Computed properties of Ti2CAs (R-3m)

Ti2CAs was derived from Ti2CN (R-3m; itself made from TiN by substitution) by replacing N by As.

Structure relaxed by PBEsol in a DFT program. Relaxed separately: the machine-learned potential MACE-MPA-0.

Computing times, on virtual CPUs of a shared Intel Xeon (Granite Rapids) server
Method | k-points | One run
PBEsol | 13×13×13 | 54 s on 1 CPU
r2SCAN | 13×13×13 | 81 s on 1 CPU
MACE-MPA-0 | n/a | under 1 s on 1 CPU
One run is the wall time to compute the 4-atom cell from scratch, at fixed geometry with those k-points, plus any analysis of its bands, orbitals and charges, which differs between methods.

The formation energy's elemental references include diamond-cubic C. The plasma energy is the unscreened one, from the bands' slopes on the Fermi surface, which was sampled on a fine grid of its own, and not on the k-mesh. It is not the plasmon's energy, which is shifted by transitions between bands. Among metals that have been measured, Drude fits to optical data mostly come within 10% of such values for simple and noble metals. They are up to about 40% lower for transition metals and their compounds, and lower still for strongly correlated ones. The mean over directions is a root mean square, and can be far from the value in any one direction: here the values in the basal plane and along c differ by a factor of up to 1.6. The resistivity is only the part that phonons cause in a perfect, ordered crystal, by the Boltzmann equation with harmonic phonons and no thermal expansion. In tests, half of 39 compounds measured 1.2 to 2 times PBEsol's, in part from their defects. A third measured more, carbides often several times as much, and a few somewhat less. With a mean free path under about 3 nm a real metal's resistivity begins to saturate. That is left out, and may be why PBEsol puts titanium's and vanadium's about 25% high. The mean over directions is the inverse of the mean conductivity, and is near a polycrystal's value.

Trigonal, R-3m (No. 166, hexagonal axes), with a = 3.177 Å, c = 17.966 Å
C 3a (0, 0, 0)
As 3b (0, 0, 1/2)
Ti 6c (0, 0, 0.2714)

Property | Method and value
Formation energy (eV/atom) | PBEsol gives −0.893, MACE-MPA-0 gives −0.869
Volume per atom (Å³) | PBEsol gives 13.09, MACE-MPA-0 gives 13.29
Resistivity from phonons at 300 K (mean over directions), in μΩ cm | PBEsol gives 67.8
Drude plasma energy (mean over directions), in eV | PBEsol gives 4.40

It has no band gap in PBEsol, and the states at the Fermi level are mainly Ti d and As p.

At 0 K, PBEsol finds no imaginary vibration in a supercell of 108 atoms.